Relaxed structures: GaAl4

The outermost plane of Al on both faces of a (001) film of GaAl4 was replaced by Zn, In or Tl. The film has 10 atoms in its cell. They relaxed, at the in-plane lattice that an earlier step gave it.

A (001) film of GaAl4, about 12 Å thick ({311} on the underlying cubic axes), relaxed in PBEsol (GPAW):
10
Lattice="4.9618 0.0285 0 -0.8393 2.733 0 0 0 23.9549" pbc="T T F"
Al 3.17 0.974 6.64
Al 0.74 0.227 7.573
Ga 2.459 2.251 9.065
Al 0.012 1.499 10.076
Al 2.452 0.753 11.45
Al 4.097 2.754 12.505
Al 1.575 1.979 13.878
Ga 4.089 1.256 14.889
Al 1.686 0.518 16.382
Al 3.379 2.533 17.315

A (001) film of GaAl4, about 12 Å thick ({311} on the underlying cubic axes), with Zn for the outermost Al, relaxed in PBEsol (GPAW):
10
Lattice="4.9618 0.0285 0 -0.8393 2.733 0 0 0 23.6753" pbc="T T F"
Zn 3.169 0.973 6.649
Al 0.733 0.225 7.34
Ga 2.367 2.222 8.941
Al -0.054 1.479 9.898
Al 2.435 0.748 11.327
Al 4.114 2.759 12.349
Al 1.641 2 13.777
Ga 4.182 1.284 14.734
Al 1.694 0.52 16.336
Zn 3.38 2.534 17.027

A (001) film of GaAl4, about 12 Å thick ({311} on the underlying cubic axes), with In for the outermost Al, relaxed in PBEsol (GPAW):
10
Lattice="4.9618 0.0285 0 -0.8393 2.733 0 0 0 23.6753" pbc="T T F"
In 3.179 0.977 6.11
Al 0.768 0.236 7.572
Ga 2.448 2.247 8.867
Al 0.003 1.496 9.99
Al 2.449 0.752 11.281
Al 4.1 2.755 12.394
Al 1.584 1.982 13.685
Ga 4.101 1.259 14.808
Al 1.659 0.509 16.103
In 3.37 2.53 17.566

A (001) film of GaAl4, about 12 Å thick ({311} on the underlying cubic axes), with Tl for the outermost Al, relaxed in PBEsol (GPAW):
10
Lattice="4.9618 0.0285 0 -0.8393 2.733 0 0 0 23.6753" pbc="T T F"
Tl 3.204 0.985 5.962
Al 0.786 0.242 7.637
Ga 2.453 2.249 8.83
Al -0.008 1.493 10.02
Al 2.453 0.753 11.261
Al 4.096 2.753 12.415
Al 1.595 1.985 13.655
Ga 4.096 1.258 14.845
Al 1.64 0.503 16.038
Tl 3.345 2.522 17.714
